Relaxed structures: MgHf2Ni9

Biaxial strain was applied to MgHf2Ni9 in the (001) plane. Positive strain is tensile. The atoms and the rest of the lattice relaxed, so that the only stress is the imposed one.

MgHf2Ni9 (P4/mmm), +0.8% biaxial strain in the (001) plane, spin-polarized, relaxed in r2SCAN (VASP):
{"group": "P4/mmm", "cell": {"a": 3.698, "c": 10.828}, "sites": [["Hf", "2g", 0, 0, 0.328], ["Mg", "1a", 0, 0, 0], ["Ni", "1c", 0.5, 0.5, 0], ["Ni", "2e", 0, 0.5, 0.5], ["Ni", "2h", 0.5, 0.5, 0.3319], ["Ni", "4i", 0, 0.5, 0.1615]]}

MgHf2Ni9 (P4/mmm), +0.8% biaxial strain in the (001) plane, spin-polarized, relaxed in PBEsol (VASP):
{"group": "P4/mmm", "cell": {"a": 3.685, "c": 10.791}, "sites": [["Hf", "2g", 0, 0, 0.3282], ["Mg", "1a", 0, 0, 0], ["Ni", "1c", 0.5, 0.5, 0], ["Ni", "2e", 0, 0.5, 0.5], ["Ni", "2h", 0.5, 0.5, 0.3327], ["Ni", "4i", 0, 0.5, 0.1628]]}

MgHf2Ni9 (P4/mmm), +1.6% biaxial strain in the (001) plane, spin-polarized, relaxed in r2SCAN (VASP):
{"group": "P4/mmm", "cell": {"a": 3.727, "c": 10.732}, "sites": [["Hf", "2g", 0, 0, 0.3279], ["Mg", "1a", 0, 0, 0], ["Ni", "1c", 0.5, 0.5, 0], ["Ni", "2e", 0, 0.5, 0.5], ["Ni", "2h", 0.5, 0.5, 0.3316], ["Ni", "4i", 0, 0.5, 0.1613]]}

MgHf2Ni9 (P4/mmm), +1.6% biaxial strain in the (001) plane, spin-polarized, relaxed in PBEsol (VASP):
{"group": "P4/mmm", "cell": {"a": 3.714, "c": 10.694}, "sites": [["Hf", "2g", 0, 0, 0.328], ["Mg", "1a", 0, 0, 0], ["Ni", "1c", 0.5, 0.5, 0], ["Ni", "2e", 0, 0.5, 0.5], ["Ni", "2h", 0.5, 0.5, 0.3323], ["Ni", "4i", 0, 0.5, 0.1627]]}

MgHf2Ni9 (P4/mmm), +2.4% biaxial strain in the (001) plane, spin-polarized, relaxed in r2SCAN (VASP):
{"group": "P4/mmm", "cell": {"a": 3.756, "c": 10.633}, "sites": [["Hf", "2g", 0, 0, 0.3277], ["Mg", "1a", 0, 0, 0], ["Ni", "1c", 0.5, 0.5, 0], ["Ni", "2e", 0, 0.5, 0.5], ["Ni", "2h", 0.5, 0.5, 0.3313], ["Ni", "4i", 0, 0.5, 0.1612]]}

MgHf2Ni9 (P4/mmm), +2.4% biaxial strain in the (001) plane, spin-polarized, relaxed in PBEsol (VASP):
{"group": "P4/mmm", "cell": {"a": 3.744, "c": 10.594}, "sites": [["Hf", "2g", 0, 0, 0.3278], ["Mg", "1a", 0, 0, 0], ["Ni", "1c", 0.5, 0.5, 0], ["Ni", "2e", 0, 0.5, 0.5], ["Ni", "2h", 0.5, 0.5, 0.3321], ["Ni", "4i", 0, 0.5, 0.1626]]}

MgHf2Ni9 (P4/mmm), +2.4% biaxial strain in the (001) plane, other dimensions held, spin-polarized, relaxed in r2SCAN (VASP):
{"group": "P4/mmm", "cell": {"a": 3.756, "c": 10.922}, "sites": [["Hf", "2g", 0, 0, 0.3284], ["Mg", "1a", 0, 0, 0], ["Ni", "1c", 0.5, 0.5, 0], ["Ni", "2e", 0, 0.5, 0.5], ["Ni", "2h", 0.5, 0.5, 0.3322], ["Ni", "4i", 0, 0.5, 0.1626]]}

MgHf2Ni9 (P4/mmm), +2.4% biaxial strain in the (001) plane, other dimensions held, spin-polarized, relaxed in PBEsol (VASP):
{"group": "P4/mmm", "cell": {"a": 3.744, "c": 10.883}, "sites": [["Hf", "2g", 0, 0, 0.3285], ["Mg", "1a", 0, 0, 0], ["Ni", "1c", 0.5, 0.5, 0], ["Ni", "2e", 0, 0.5, 0.5], ["Ni", "2h", 0.5, 0.5, 0.333], ["Ni", "4i", 0, 0.5, 0.1641]]}
